Computed properties of ScSb3S6 (R-3)

This crystal was built from ScBi3S6 (R-3) by replacing Bi by Sb.

How was it computed?
The geometry is from r2SCAN (our DFT code, 500 eV cutoff) under symmetry constraints. Single-point runs followed with G0W0@HSE06 (VASP).

Computing times, on virtual CPUs of a shared AMD EPYC server
Method | k-points | One run
r2SCAN (our DFT code) | 3×3×3 | 69 s on 1 CPU
r2SCAN+SOC (our DFT code) | 3×3×3 | 34 s on 4 CPUs
HSE06 (our DFT code) | 2×2×2 | 37 s on 2 CPUs
DD-PBE0 (VASP) | 2×2×2 | not given
G0W0@HSE06 (VASP) | 1×1×1 | not given
evGW@r2SCAN (VASP) | 1×1×1 | not given
One run is the wall time to compute the 20-atom cell from scratch, at fixed geometry with those k-points, plus any analysis of its bands, orbitals and charges, which differs between methods. One run of DD-PBE0 (VASP) leaves out the run for its permittivity.

The G0W0@HSE06 k-mesh misses a band edge, which was reached by a step of 0.69 eV along the r2SCAN bands. Spin-orbit coupling is left out of the properties listed below, though the crystal holds Sb. The formation energy's elemental references include the S8 molecule.

Where are the atoms?
The crystal is trigonal (R-3). Its primitive cell in POSCAR format:
ScSb3S6
1.0
6.1111 3.5282 4.081
-6.1111 3.5282 4.081
0 -7.0565 4.081
S Sc Sb
12 2 6
Direct
0.4442 0.5444 0.193
0.5558 0.4556 0.807
0.193 0.4442 0.5444
0.807 0.5558 0.4556
0.5444 0.193 0.4442
0.4556 0.807 0.5558
0.9098 0.0244 0.6872
0.0902 0.9756 0.3128
0.6872 0.9098 0.0244
0.3128 0.0902 0.9756
0.0244 0.6872 0.9098
0.9756 0.3128 0.0902
0 0 0
0.5 0.5 0.5
0.2671 0.3815 0.9482
0.7329 0.6185 0.0518
0.9482 0.2671 0.3815
0.0518 0.7329 0.6185
0.3815 0.9482 0.2671
0.6185 0.0518 0.7329

What is known of its stability?
At 0 K, r2SCAN finds no imaginary vibration at the zone centre.

What does the calculation predict?
Property | Method and value
Band gap (eV) | r2SCAN gives 1.89, G0W0@HSE06 gives 2.87
Formation energy (eV/atom) | r2SCAN gives −0.735
Volume per atom (Å³) | r2SCAN gives 26.40
Mean static permittivity | r2SCAN gives 29.6

In r2SCAN the gap is indirect; the valence edge is mainly S p; the conduction edge is mainly Sb p and Sc d. evGW@r2SCAN tends to overestimate gaps. The self-consistent evGW@r2SCAN in the program VASP gives a band gap of 2.89 eV. Local-orbital LDA in the program CP2K disagrees on the volume per atom, giving 24.39 Å³. SOGGA in the program VASP disagrees on the volume per atom, giving 24.46 Å³.